Relaxed structures: Pd3Pt5Si2Ge6

One point defect at a time was put into Pd3Pt5Si2Ge6: Pt vacancy (next to 4 Ge, 2 Pd, 2 Pt and 2 Si); Pd-on-Pt antisite (next to 5 Ge, 2 Pd, 2 Pt and 1 Si). The perfect cell has 32 atoms. Its lattice was held, and the atoms relaxed.

Pd3Pt5Si2Ge6 (Pm), relaxed in r2SCAN:
{"group": "Pm", "cell": {"a": 5.721, "b": 7.269, "c": 6.151, "beta": 90.03}, "sites": [["Ge", "1a", 0.6868, 0, 0.0786], ["Ge", "1b", 0.1855, 0.5, 0.4222], ["Ge", "2c", 0.3152, 0.2484, 0.917], ["Ge", "2c", 0.814, 0.2501, 0.5831], ["Pd", "1a", 0.005, 0, 0.7973], ["Pd", "1a", 0.4944, 0, 0.6822], ["Pd", "1b", 0.9944, 0.5, 0.8197], ["Pt", "1b", 0.5036, 0.5, 0.7047], ["Pt", "2c", 0.0001, 0.2476, 0.1938], ["Pt", "2c", 0.5, 0.253, 0.3052], ["Si", "1a", 0.187, 0, 0.4103], ["Si", "1b", 0.6846, 0.5, 0.0868]]}

Pd3Pt5Si2Ge6 (Pm), relaxed in PBEsol:
{"group": "Pm", "cell": {"a": 5.688, "b": 7.251, "c": 6.102, "beta": 90.03}, "sites": [["Ge", "1a", 0.6842, 0, 0.0791], ["Ge", "1b", 0.1827, 0.5, 0.4211], ["Ge", "2c", 0.3166, 0.2484, 0.915], ["Ge", "2c", 0.8162, 0.2495, 0.5853], ["Pd", "1a", 0.0077, 0, 0.8009], ["Pd", "1a", 0.4975, 0, 0.6806], ["Pd", "1b", 0.9978, 0.5, 0.8207], ["Pt", "1b", 0.5065, 0.5, 0.7014], ["Pt", "2c", 0.497, 0.2531, 0.3076], ["Pt", "2c", 0.9968, 0.2475, 0.1914], ["Si", "1a", 0.1862, 0, 0.4099], ["Si", "1b", 0.6843, 0.5, 0.0877]]}

A neutral Pt vacancy (next to 4 Ge, 2 Pd, 2 Pt and 2 Si) in Pd3Pt5Si2Ge6 (Pm), 32-atom cell, relaxed in r2SCAN:
31
Lattice="-5.72 0 -6.1495 5.7227 0 -6.152 5.7214 -7.2695 -0.0013" pbc="T T T"
Pt 2.94 -5.379 -10.476
Pt 2.902 -1.846 -10.416
Si 6.861 -7.203 -9.762
Ge 1.063 -3.582 -9.725
Ge 4.784 -5.407 -8.863
Ge -1.092 -1.811 -8.722
Ge 4.679 -1.82 -8.687
Pd 2.84 -7.212 -8.12
Pd 2.849 -0.015 -8.067
Pt 2.889 -3.7 -7.967
Pd 5.755 -7.263 -7.394
Pd -0.043 -3.688 -7.285
Pd 5.683 -3.584 -7.155
Ge 1.802 -1.841 -6.665
Ge 1.701 -5.454 -6.591
Ge 7.502 -5.451 -6.639
Ge -1.755 -0.026 -5.679
Ge 9.691 -7.224 -5.612
Si -1.814 -3.609 -5.634
Si 3.878 -3.646 -5.62
Pt 5.717 -5.478 -4.905
Pt 0.001 -1.984 -4.946
Pt 5.763 -1.602 -4.928
Pt 2.789 -5.483 -4.305
Pt 2.846 -1.825 -4.295
Ge 1.005 -3.844 -3.578
Si 1.054 -0.068 -3.638
Ge 4.625 -5.452 -2.572
Pt 2.848 -3.634 -1.843
Pd 5.755 -7.213 -1.255
Ge 1.806 -1.767 -0.528

A neutral Pt vacancy (next to 4 Ge, 2 Pd, 2 Pt and 2 Si) in Pd3Pt5Si2Ge6 (Pm), 32-atom cell, relaxed in PBEsol:
31
Lattice="-5.6859 0 -6.1006 5.6893 0 -6.1037 5.6876 -7.2512 -0.0016" pbc="T T T"
Pt 2.89 -5.371 -10.376
Pt 2.858 -1.84 -10.323
Si 6.794 -7.176 -9.692
Ge 1.043 -3.577 -9.649
Ge 4.761 -5.416 -8.788
Ge -1.072 -1.792 -8.631
Ge 4.653 -1.828 -8.611
Pd 2.838 -7.18 -8.061
Pd 2.847 -0.012 -8.024
Pt 2.883 -3.7 -7.914
Pd 5.739 -7.248 -7.299
Pd -0.026 -3.664 -7.216
Pd 5.669 -3.594 -7.113
Ge 7.47 -5.44 -6.608
Ge 1.809 -1.829 -6.625
Ge 1.68 -5.442 -6.528
Ge 9.626 -7.2 -5.571
Si -1.812 -3.601 -5.584
Si 3.868 -3.635 -5.566
Ge -1.768 -0.023 -5.63
Pt 5.671 -5.462 -4.884
Pt -0.012 -1.947 -4.922
Pt 5.705 -1.63 -4.905
Pt 2.779 -5.462 -4.25
Pt 2.821 -1.824 -4.244
Ge 0.991 -3.817 -3.575
Si 1.052 -0.057 -3.614
Ge 4.62 -5.441 -2.533
Pt 2.849 -3.622 -1.852
Pd 5.732 -7.214 -1.231
Ge 1.799 -1.767 -0.542

A neutral Pd-on-Pt antisite (next to 5 Ge, 2 Pd, 2 Pt and 1 Si) in Pd3Pt5Si2Ge6 (Pm), 32-atom cell, relaxed in r2SCAN:
32
Lattice="-5.72 0 -6.1495 5.7227 0 -6.152 5.7214 -7.2695 -0.0013" pbc="T T T"
Pt 2.861 -5.445 -10.409
Pt 2.861 -1.825 -10.409
Si 6.792 -7.266 -9.776
Ge 1.068 -3.635 -9.705
Ge 4.658 -5.457 -8.713
Ge -1.056 -1.818 -8.719
Ge 4.658 -1.813 -8.713
Pd 8.55 -7.235 -8.103
Pd -2.893 -0.034 -8.101
Pt 2.884 -3.635 -7.961
Pd 0.03 -0.001 -7.395
Pd -0.052 -3.635 -7.267
Pd 5.708 -3.635 -7.273
Ge 1.805 -5.473 -6.668
Ge 7.526 -5.437 -6.655
Ge 1.805 -1.797 -6.668
Ge 3.928 -7.268 -5.667
Ge 3.928 -0.001 -5.667
Si -1.799 -3.635 -5.6
Si 3.924 -3.635 -5.622
Pt 0.002 -5.469 -4.962
Pt 5.72 -5.476 -4.963
Pt 0.002 -1.8 -4.962
Pt 5.72 -1.793 -4.963
Pt 2.862 -5.414 -4.279
Pt 2.862 -1.855 -4.279
Ge 1.059 -3.635 -3.561
Si 1.069 -0.004 -3.624
Ge 4.664 -5.452 -2.57
Pd 2.887 -3.635 -1.843
Pd 5.75 -7.268 -1.245
Ge 1.803 -1.833 -0.503

A neutral Pd-on-Pt antisite (next to 5 Ge, 2 Pd, 2 Pt and 1 Si) in Pd3Pt5Si2Ge6 (Pm), 32-atom cell, relaxed in PBEsol:
32
Lattice="-5.6859 0 -6.1006 5.6893 0 -6.1037 5.6876 -7.2512 -0.0016" pbc="T T T"
Pt 2.828 -5.427 -10.314
Pt 2.828 -1.824 -10.314
Si 6.748 -7.248 -9.702
Ge 1.044 -3.626 -9.636
Ge 4.643 -5.447 -8.631
Ge -1.04 -1.81 -8.635
Ge 4.643 -1.804 -8.631
Pd 8.518 -7.223 -8.05
Pd -2.857 -0.028 -8.047
Pt 2.882 -3.626 -7.919
Pd 0.046 -0.001 -7.316
Pd -0.029 -3.626 -7.202
Pd 5.69 -3.626 -7.207
Ge 1.801 -5.457 -6.627
Ge 7.491 -5.423 -6.619
Ge 1.801 -1.794 -6.627
Si -1.791 -3.626 -5.554
Si 3.897 -3.626 -5.572
Ge -1.797 -0.001 -5.618
Ge 3.89 0.001 -5.62
Pt -0.016 -5.456 -4.935
Pt 5.669 -5.462 -4.938
Pt -0.016 -1.795 -4.935
Pt 5.669 -1.789 -4.938
Pt 2.828 -5.404 -4.231
Pt 2.828 -1.847 -4.231
Si 1.058 -0.003 -3.599
Ge 1.041 -3.626 -3.534
Ge 4.646 -5.441 -2.535
Pd 2.888 -3.626 -1.847
Pd 5.732 -7.25 -1.215
Ge 1.802 -1.828 -0.515
